Relaxed structures: CdZn2O3

In CdZn2O3, every Zn atom was replaced by Mg or Cu. Each began in the structure of CdZn2O3, and the atoms and the lattice relaxed within its symmetry.

CdMg2O3 (P3m1), relaxed in PBE (GPAW):
{"group": "P3m1", "cell": {"a": 3.356, "c": 8.408}, "sites": [["Cd", "1b", "1/3", "2/3", 0.3251], ["Mg", "1a", 0, 0, 0.9902], ["Mg", "1c", "2/3", "1/3", 0.6771], ["O", "1a", 0, 0, 0.7536], ["O", "1b", "1/3", "2/3", 0.0612], ["O", "1c", "2/3", "1/3", 0.4428]]}

CdCu2O3 (P3m1), spin-polarized, relaxed in PBE (GPAW):
{"group": "P3m1", "cell": {"a": 3.341, "c": 8.244}, "sites": [["Cd", "1b", "1/3", "2/3", 0.3255], ["Cu", "1a", 0, 0, 0.9895], ["Cu", "1c", "2/3", "1/3", 0.6838], ["O", "1a", 0, 0, 0.7494], ["O", "1b", "1/3", "2/3", 0.0564], ["O", "1c", "2/3", "1/3", 0.4455]]}
